Relaxed structures: W4Mo3C7

The amount of Hf in W4Mo3C7 was varied, by putting it in place of one W atom (site 2 of 2) in cells of 42 and 14 atoms. In each cell the atoms and the lattice relaxed.

W4Mo3C7 (P-6m2), relaxed in PBEsol:
{"group": "P-6m2", "cell": {"a": 2.896, "c": 19.732}, "sites": [["C", "1f", "2/3", "1/3", 0.5], ["C", "2i", "2/3", "1/3", 0.0713], ["C", "2i", "2/3", "1/3", 0.2145], ["C", "2i", "2/3", "1/3", 0.3576], ["Mo", "1a", 0, 0, 0], ["Mo", "2g", 0, 0, 0.429], ["W", "2g", 0, 0, 0.1428], ["W", "2g", 0, 0, 0.2862]]}

W4Mo3C7 (P-6m2), relaxed in r2SCAN+SOC:
{"group": "P-6m2", "cell": {"a": 2.911, "c": 19.8}, "sites": [["C", "1f", "2/3", "1/3", 0.5], ["C", "2i", "2/3", "1/3", 0.0714], ["C", "2i", "2/3", "1/3", 0.2144], ["C", "2i", "2/3", "1/3", 0.3573], ["Mo", "1a", 0, 0, 0], ["Mo", "2g", 0, 0, 0.4288], ["W", "2g", 0, 0, 0.1428], ["W", "2g", 0, 0, 0.2861]]}

W4Mo3C7 (P-6m2), relaxed in HSE06:
{"group": "P-6m2", "cell": {"a": 2.895, "c": 19.707}, "sites": [["C", "1f", "2/3", "1/3", 0.5], ["C", "2i", "2/3", "1/3", 0.0711], ["C", "2i", "2/3", "1/3", 0.2146], ["C", "2i", "2/3", "1/3", 0.3579], ["Mo", "1a", 0, 0, 0], ["Mo", "2g", 0, 0, 0.429], ["W", "2g", 0, 0, 0.1428], ["W", "2g", 0, 0, 0.2862]]}

Hf substituting for W (site 2 of 2) in W4Mo3C7 (P-6m2), 8.33% Hf, relaxed in r2SCAN:
{"group": "P31m", "cell": {"a": 5.063, "c": 19.831}, "sites": [["C", "3c", 0, 0.6581, 0.9319], ["C", "3c", 0, 0.6591, 0.7824], ["C", "3c", 0, 0.6659, 0.0728], ["C", "3c", 0, 0.666, 0.6412], ["C", "3c", 0, 0.6665, 0.3573], ["C", "3c", 0, 0.667, 0.215], ["C", "3c", 0, 0.667, 0.4994], ["Hf", "1a", 0, 0, 0.8573], ["Mo", "1a", 0, 0, 0.0009], ["Mo", "1a", 0, 0, 0.4287], ["Mo", "1a", 0, 0, 0.5706], ["Mo", "2b", "1/3", "2/3", 0.0007], ["Mo", "2b", "1/3", "2/3", 0.4287], ["Mo", "2b", "1/3", "2/3", 0.5706], ["W", "1a", 0, 0, 0.1432], ["W", "1a", 0, 0, 0.2862], ["W", "1a", 0, 0, 0.7131], ["W", "2b", "1/3", "2/3", 0.1433], ["W", "2b", "1/3", "2/3", 0.2863], ["W", "2b", "1/3", "2/3", 0.7132], ["W", "2b", "1/3", "2/3", 0.8572]]}

Hf substituting for W (site 2 of 2) in W4Mo3C7 (P-6m2), 8.33% Hf, relaxed in PBEsol:
{"group": "P31m", "cell": {"a": 5.034, "c": 19.758}, "sites": [["C", "3c", 0, 0.6581, 0.9318], ["C", "3c", 0, 0.659, 0.7826], ["C", "3c", 0, 0.6659, 0.0725], ["C", "3c", 0, 0.6661, 0.6411], ["C", "3c", 0, 0.6665, 0.3576], ["C", "3c", 0, 0.667, 0.215], ["C", "3c", 0, 0.667, 0.4994], ["Hf", "1a", 0, 0, 0.8573], ["Mo", "1a", 0, 0, 0.0008], ["Mo", "1a", 0, 0, 0.4288], ["Mo", "1a", 0, 0, 0.5706], ["Mo", "2b", "1/3", "2/3", 0.0008], ["Mo", "2b", "1/3", "2/3", 0.4287], ["Mo", "2b", "1/3", "2/3", 0.5705], ["W", "1a", 0, 0, 0.1432], ["W", "1a", 0, 0, 0.2863], ["W", "1a", 0, 0, 0.7131], ["W", "2b", "1/3", "2/3", 0.1433], ["W", "2b", "1/3", "2/3", 0.2864], ["W", "2b", "1/3", "2/3", 0.7131], ["W", "2b", "1/3", "2/3", 0.8572]]}

Hf substituting for W (site 2 of 2) in W4Mo3C7 (P-6m2), 8.33% Hf, relaxed in r2SCAN+SOC:
{"group": "P31m", "cell": {"a": 5.062, "c": 19.829}, "sites": [["C", "3c", 0, 0.6581, 0.9318], ["C", "3c", 0, 0.6592, 0.7825], ["C", "3c", 0, 0.6659, 0.0728], ["C", "3c", 0, 0.666, 0.6412], ["C", "3c", 0, 0.6665, 0.3573], ["C", "3c", 0, 0.6669, 0.215], ["C", "3c", 0, 0.667, 0.4994], ["Hf", "1a", 0, 0, 0.8573], ["Mo", "1a", 0, 0, 0.0009], ["Mo", "1a", 0, 0, 0.4287], ["Mo", "1a", 0, 0, 0.5707], ["Mo", "2b", "1/3", "2/3", 0.0007], ["Mo", "2b", "1/3", "2/3", 0.4287], ["Mo", "2b", "1/3", "2/3", 0.5707], ["W", "1a", 0, 0, 0.1433], ["W", "1a", 0, 0, 0.2862], ["W", "1a", 0, 0, 0.7131], ["W", "2b", "1/3", "2/3", 0.1433], ["W", "2b", "1/3", "2/3", 0.2863], ["W", "2b", "1/3", "2/3", 0.7132], ["W", "2b", "1/3", "2/3", 0.8572]]}

Hf substituting for W (site 2 of 2) in W4Mo3C7 (P-6m2), 8.33% Hf, relaxed in HSE06:
{"group": "P31m", "cell": {"a": 5.034, "c": 19.748}, "sites": [["C", "3c", 0, 0.6577, 0.9323], ["C", "3c", 0, 0.6587, 0.7822], ["C", "3c", 0, 0.6658, 0.0726], ["C", "3c", 0, 0.666, 0.6406], ["C", "3c", 0, 0.6665, 0.3578], ["C", "3c", 0, 0.667, 0.215], ["C", "3c", 0, 0.667, 0.4994], ["Hf", "1a", 0, 0, 0.8574], ["Mo", "1a", 0, 0, 0.0009], ["Mo", "1a", 0, 0, 0.4288], ["Mo", "1a", 0, 0, 0.5704], ["Mo", "2b", "1/3", "2/3", 0.0008], ["Mo", "2b", "1/3", "2/3", 0.4288], ["Mo", "2b", "1/3", "2/3", 0.5705], ["W", "1a", 0, 0, 0.1432], ["W", "1a", 0, 0, 0.2863], ["W", "1a", 0, 0, 0.7129], ["W", "2b", "1/3", "2/3", 0.1433], ["W", "2b", "1/3", "2/3", 0.2864], ["W", "2b", "1/3", "2/3", 0.713], ["W", "2b", "1/3", "2/3", 0.8573]]}

Hf substituting for W (site 2 of 2) in W4Mo3C7 (P-6m2), 25% Hf, relaxed in r2SCAN:
14
Lattice="2.9431 0 0 -1.4716 2.5488 0 0 0 19.93" pbc="T T T"
Mo 0 0 0.055
C 1.472 0.85 1.502
W 0 0 2.882
C 1.472 0.85 4.308
W 0 0 5.714
C 1.472 0.85 7.121
Mo 0 0 8.536
C 1.472 0.85 9.93
Mo 0 0 11.347
C 1.472 0.85 12.728
W 0 0 14.173
C 1.472 0.85 15.497
Hf 0 0 17.087
C 1.472 0.85 18.666

Hf substituting for W (site 2 of 2) in W4Mo3C7 (P-6m2), 25% Hf, relaxed in PBEsol:
14
Lattice="2.9248 0 0 -1.4624 2.5329 0 0 0 19.864" pbc="T T T"
Mo 0 0 0.058
C 1.462 0.844 1.493
W 0 0 2.874
C 1.462 0.844 4.295
W 0 0 5.698
C 1.462 0.844 7.103
Mo 0 0 8.508
C 1.462 0.844 9.897
Mo 0 0 11.306
C 1.462 0.844 12.681
W 0 0 14.121
C 1.462 0.844 15.443
Hf 0 0 17.03
C 1.462 0.844 18.61

Hf substituting for W (site 2 of 2) in W4Mo3C7 (P-6m2), 25% Hf, relaxed in r2SCAN+SOC:
14
Lattice="2.9427 0 0 -1.4713 2.5484 0 0 0 19.9182" pbc="T T T"
Mo 0 0 0.054
C 1.471 0.849 1.5
W 0 0 2.879
C 1.471 0.849 4.304
W 0 0 5.71
C 1.471 0.849 7.117
Mo 0 0 8.531
C 1.471 0.849 9.925
Mo 0 0 11.342
C 1.471 0.849 12.723
W 0 0 14.166
C 1.471 0.849 15.491
Hf 0 0 17.076
C 1.471 0.849 18.652

Hf substituting for W (site 2 of 2) in W4Mo3C7 (P-6m2), 25% Hf, relaxed in HSE06:
14
Lattice="2.9277 0 0 -1.4639 2.5355 0 0 0 19.8287" pbc="T T T"
Mo 0 0 0.057
C 1.464 0.845 1.487
W 0 0 2.867
C 1.464 0.845 4.287
W 0 0 5.689
C 1.464 0.845 7.095
Mo 0 0 8.495
C 1.464 0.845 9.88
Mo 0 0 11.286
C 1.464 0.845 12.654
W 0 0 14.095
C 1.464 0.845 15.419
Hf 0 0 17.001
C 1.464 0.845 18.574
